Relaxed structures: CsRbLa2O4

In CsRbLa2O4, every La atom was replaced by Sc, Y or Lu. Each began in the structure of CsRbLa2O4, and the atoms and the lattice relaxed within its symmetry.

CsRbLa2O4 (P-6m2), relaxed in AM05 (VASP):
{"group": "P-6m2", "cell": {"a": 3.731, "c": 13.359}, "sites": [["Cs", "1e", "2/3", "1/3", 0], ["La", "2h", "1/3", "2/3", 0.2563], ["O", "2g", 0, 0, 0.1688], ["O", "2i", "2/3", "1/3", 0.344], ["Rb", "1b", 0, 0, 0.5]]}

CsRbSc2O4 (P-6m2), relaxed in PBEsol (our DFT code):
{"group": "P-6m2", "cell": {"a": 3.272, "c": 12.95}, "sites": [["Cs", "1e", "2/3", "1/3", 0], ["O", "2g", 0, 0, 0.1753], ["O", "2i", "2/3", "1/3", 0.3384], ["Rb", "1b", 0, 0, 0.5], ["Sc", "2h", "1/3", "2/3", 0.2566]]}

CsRbSc2O4 (P-6m2), relaxed in AM05 (VASP):
{"group": "P-6m2", "cell": {"a": 3.287, "c": 13.016}, "sites": [["Cs", "1e", "2/3", "1/3", 0], ["O", "2g", 0, 0, 0.1755], ["O", "2i", "2/3", "1/3", 0.3381], ["Rb", "1b", 0, 0, 0.5], ["Sc", "2h", "1/3", "2/3", 0.2565]]}

CsRbY2O4 (P-6m2), relaxed in r2SCAN (our DFT code):
{"group": "P-6m2", "cell": {"a": 3.508, "c": 13.328}, "sites": [["Cs", "1e", "2/3", "1/3", 0], ["O", "2g", 0, 0, 0.1721], ["O", "2i", "2/3", "1/3", 0.3421], ["Rb", "1b", 0, 0, 0.5], ["Y", "2h", "1/3", "2/3", 0.2569]]}

CsRbY2O4 (P-6m2), relaxed in PBEsol (our DFT code):
{"group": "P-6m2", "cell": {"a": 3.482, "c": 13.179}, "sites": [["Cs", "1e", "2/3", "1/3", 0], ["O", "2g", 0, 0, 0.1711], ["O", "2i", "2/3", "1/3", 0.3423], ["Rb", "1b", 0, 0, 0.5], ["Y", "2h", "1/3", "2/3", 0.2565]]}

CsRbY2O4 (P-6m2), relaxed in AM05 (VASP):
{"group": "P-6m2", "cell": {"a": 3.492, "c": 13.253}, "sites": [["Cs", "1e", "2/3", "1/3", 0], ["O", "2g", 0, 0, 0.1717], ["O", "2i", "2/3", "1/3", 0.3416], ["Rb", "1b", 0, 0, 0.5], ["Y", "2h", "1/3", "2/3", 0.2565]]}

CsRbLu2O4 (P-6m2), relaxed in PBEsol (our DFT code):
{"group": "P-6m2", "cell": {"a": 3.411, "c": 13.139}, "sites": [["Cs", "1e", "2/3", "1/3", 0], ["Lu", "2h", "1/3", "2/3", 0.2565], ["O", "2g", 0, 0, 0.172], ["O", "2i", "2/3", "1/3", 0.3415], ["Rb", "1b", 0, 0, 0.5]]}

CsRbLu2O4 (P-6m2), relaxed in AM05 (VASP):
{"group": "P-6m2", "cell": {"a": 3.427, "c": 13.216}, "sites": [["Cs", "1e", "2/3", "1/3", 0], ["Lu", "2h", "1/3", "2/3", 0.2564], ["O", "2g", 0, 0, 0.1722], ["O", "2i", "2/3", "1/3", 0.3411], ["Rb", "1b", 0, 0, 0.5]]}

CsRbY2O4 (P-6m2), held on the lattice of CsRbLa2O4, relaxed in r2SCAN (our DFT code):
{"group": "P-6m2", "cell": {"a": 3.751, "c": 13.427}, "sites": [["Cs", "1e", "2/3", "1/3", 0], ["O", "2g", 0, 0, 0.1763], ["O", "2i", "2/3", "1/3", 0.337], ["Rb", "1b", 0, 0, 0.5], ["Y", "2h", "1/3", "2/3", 0.2565]]}

CsRbY2O4 (P-6m2), held on the lattice of CsRbLa2O4, relaxed in PBEsol (our DFT code):
{"group": "P-6m2", "cell": {"a": 3.721, "c": 13.258}, "sites": [["Cs", "1e", "2/3", "1/3", 0], ["O", "2g", 0, 0, 0.1753], ["O", "2i", "2/3", "1/3", 0.3369], ["Rb", "1b", 0, 0, 0.5], ["Y", "2h", "1/3", "2/3", 0.256]]}

CsRbY2O4 (P-6m2), held on the lattice of CsRbLa2O4, relaxed in AM05 (VASP):
{"group": "P-6m2", "cell": {"a": 3.731, "c": 13.359}, "sites": [["Cs", "1e", "2/3", "1/3", 0], ["O", "2g", 0, 0, 0.1759], ["O", "2i", "2/3", "1/3", 0.3363], ["Rb", "1b", 0, 0, 0.5], ["Y", "2h", "1/3", "2/3", 0.256]]}
